Relaxed structures: Ga6P3AsSb2

In Ga6P3AsSb2, every Ga atom was replaced by Al or In. Each began in the structure of Ga6P3AsSb2, and the atoms and the lattice relaxed within its symmetry.

Ga6P3AsSb2 (P3m1), relaxed in GAM (VASP):
{"group": "P3m1", "cell": {"a": 4.123, "c": 20.272}, "sites": [["As", "1a", 0, 0, 0.9582], ["Ga", "1a", 0, 0, 0.3403], ["Ga", "1a", 0, 0, 0.8342], ["Ga", "1b", "1/3", "2/3", 0.4933], ["Ga", "1b", "1/3", "2/3", 0.9999], ["Ga", "1c", "2/3", "1/3", 0.1872], ["Ga", "1c", "2/3", "1/3", 0.6474], ["P", "1a", 0, 0, 0.458], ["P", "1b", "1/3", "2/3", 0.6117], ["P", "1c", "2/3", "1/3", 0.3041], ["Sb", "1b", "1/3", "2/3", 0.1339], ["Sb", "1c", "2/3", "1/3", 0.7819]]}

Ga6P3AsSb2 (P3m1), relaxed in LDA (CP2K):
{"group": "P3m1", "cell": {"a": 4.005, "c": 19.645}, "sites": [["As", "1a", 0, 0, 0.9582], ["Ga", "1a", 0, 0, 0.3394], ["Ga", "1a", 0, 0, 0.835], ["Ga", "1b", "1/3", "2/3", 0.494], ["Ga", "1b", "1/3", "2/3", 0.9989], ["Ga", "1c", "2/3", "1/3", 0.1849], ["Ga", "1c", "2/3", "1/3", 0.6492], ["P", "1a", 0, 0, 0.4587], ["P", "1b", "1/3", "2/3", 0.6137], ["P", "1c", "2/3", "1/3", 0.3033], ["Sb", "1b", "1/3", "2/3", 0.132], ["Sb", "1c", "2/3", "1/3", 0.7827]]}

Al6P3AsSb2 (P3m1), relaxed in GAM (VASP):
{"group": "P3m1", "cell": {"a": 4.08, "c": 20.127}, "sites": [["Al", "1a", 0, 0, 0.3402], ["Al", "1a", 0, 0, 0.8347], ["Al", "1b", "1/3", "2/3", 0.4938], ["Al", "1b", "1/3", "2/3", 0.9995], ["Al", "1c", "2/3", "1/3", 0.1873], ["Al", "1c", "2/3", "1/3", 0.6471], ["As", "1a", 0, 0, 0.9585], ["P", "1a", 0, 0, 0.4581], ["P", "1b", "1/3", "2/3", 0.6119], ["P", "1c", "2/3", "1/3", 0.3048], ["Sb", "1b", "1/3", "2/3", 0.1332], ["Sb", "1c", "2/3", "1/3", 0.7809]]}

Al6P3AsSb2 (P3m1), relaxed in LDA (CP2K):
{"group": "P3m1", "cell": {"a": 4.017, "c": 19.744}, "sites": [["Al", "1a", 0, 0, 0.3393], ["Al", "1a", 0, 0, 0.8352], ["Al", "1b", "1/3", "2/3", 0.4944], ["Al", "1b", "1/3", "2/3", 0.9987], ["Al", "1c", "2/3", "1/3", 0.1846], ["Al", "1c", "2/3", "1/3", 0.6494], ["As", "1a", 0, 0, 0.9586], ["P", "1a", 0, 0, 0.4586], ["P", "1b", "1/3", "2/3", 0.6138], ["P", "1c", "2/3", "1/3", 0.3037], ["Sb", "1b", "1/3", "2/3", 0.1316], ["Sb", "1c", "2/3", "1/3", 0.7823]]}

In6P3AsSb2 (P3m1), relaxed in GAM (VASP):
{"group": "P3m1", "cell": {"a": 4.433, "c": 21.816}, "sites": [["As", "1a", 0, 0, 0.958], ["In", "1a", 0, 0, 0.3401], ["In", "1a", 0, 0, 0.8338], ["In", "1b", "1/3", "2/3", 0.4941], ["In", "1b", "1/3", "2/3", 0.9999], ["In", "1c", "2/3", "1/3", 0.1863], ["In", "1c", "2/3", "1/3", 0.6482], ["P", "1a", 0, 0, 0.4584], ["P", "1b", "1/3", "2/3", 0.6126], ["P", "1c", "2/3", "1/3", 0.3041], ["Sb", "1b", "1/3", "2/3", 0.1331], ["Sb", "1c", "2/3", "1/3", 0.7815]]}

In6P3AsSb2 (P3m1), relaxed in LDA (CP2K):
{"group": "P3m1", "cell": {"a": 4.3, "c": 21.118}, "sites": [["As", "1a", 0, 0, 0.9583], ["In", "1a", 0, 0, 0.3391], ["In", "1a", 0, 0, 0.8349], ["In", "1b", "1/3", "2/3", 0.4941], ["In", "1b", "1/3", "2/3", 0.9991], ["In", "1c", "2/3", "1/3", 0.1842], ["In", "1c", "2/3", "1/3", 0.6498], ["P", "1a", 0, 0, 0.4592], ["P", "1b", "1/3", "2/3", 0.6146], ["P", "1c", "2/3", "1/3", 0.3034], ["Sb", "1b", "1/3", "2/3", 0.1311], ["Sb", "1c", "2/3", "1/3", 0.7823]]}

Al6P3AsSb2 (P3m1), held on the lattice of Ga6P3AsSb2, relaxed in GAM (VASP):
{"group": "P3m1", "cell": {"a": 4.123, "c": 20.272}, "sites": [["Al", "1a", 0, 0, 0.3402], ["Al", "1a", 0, 0, 0.8345], ["Al", "1b", "1/3", "2/3", 0.4938], ["Al", "1b", "1/3", "2/3", 0.9996], ["Al", "1c", "2/3", "1/3", 0.1871], ["Al", "1c", "2/3", "1/3", 0.6471], ["As", "1a", 0, 0, 0.9585], ["P", "1a", 0, 0, 0.458], ["P", "1b", "1/3", "2/3", 0.6117], ["P", "1c", "2/3", "1/3", 0.3046], ["Sb", "1b", "1/3", "2/3", 0.1336], ["Sb", "1c", "2/3", "1/3", 0.7813]]}

Al6P3AsSb2 (P3m1), held on the lattice of Ga6P3AsSb2, relaxed in LDA (CP2K):
{"group": "P3m1", "cell": {"a": 4.005, "c": 19.645}, "sites": [["Al", "1a", 0, 0, 0.3392], ["Al", "1a", 0, 0, 0.8352], ["Al", "1b", "1/3", "2/3", 0.4943], ["Al", "1b", "1/3", "2/3", 0.9986], ["Al", "1c", "2/3", "1/3", 0.1847], ["Al", "1c", "2/3", "1/3", 0.6492], ["As", "1a", 0, 0, 0.9586], ["P", "1a", 0, 0, 0.4587], ["P", "1b", "1/3", "2/3", 0.6138], ["P", "1c", "2/3", "1/3", 0.3039], ["Sb", "1b", "1/3", "2/3", 0.1315], ["Sb", "1c", "2/3", "1/3", 0.7822]]}
